Relaxed structures: Sc3InN4

In Sc3InN4, one In atom in 4 was replaced by Zn or Cd. All runs used one cell of 32 atoms, in which the atoms and the lattice relaxed.

Zn substituting for In in Sc3InN4 (Pmmm), 1 in 4, spin-polarized, relaxed in PBE (VASP):
{"group": "Fmmm", "cell": {"a": 9.095, "b": 12.843, "c": 12.909}, "sites": [["In", "4a", 0, 0, 0], ["In", "8i", 0, 0, 0.2524], ["N", "8d", 0.25, 0, 0.25], ["N", "8e", 0.25, 0.25, 0], ["N", "8f", 0.25, 0.25, 0.25], ["N", "8g", 0.2462, 0, 0.5], ["N", "16m", 0, 0.1307, 0.1248], ["N", "16m", 0, 0.1313, 0.3754], ["Sc", "8c", 0, 0.25, 0.25], ["Sc", "8h", 0, 0.2484, 0.5], ["Sc", "32p", 0.2473, 0.1248, 0.376], ["Zn", "4b", 0, 0, 0.5]]}

Cd substituting for In in Sc3InN4 (Pmmm), 1 in 4, spin-polarized, relaxed in PBE (VASP):
{"group": "Fmmm", "cell": {"a": 9.144, "b": 12.914, "c": 12.969}, "sites": [["Cd", "4b", 0, 0, 0.5], ["In", "4a", 0, 0, 0], ["In", "8i", 0, 0, 0.2506], ["N", "8d", 0.25, 0, 0.25], ["N", "8e", 0.25, 0.25, 0], ["N", "8f", 0.25, 0.25, 0.25], ["N", "8g", 0.2443, 0, 0], ["N", "16m", 0, 0.1312, 0.1249], ["N", "16m", 0, 0.1343, 0.3724], ["Sc", "8c", 0, 0.25, 0.25], ["Sc", "8h", 0, 0.2494, 0.5], ["Sc", "32p", 0.2488, 0.1256, 0.3753]]}
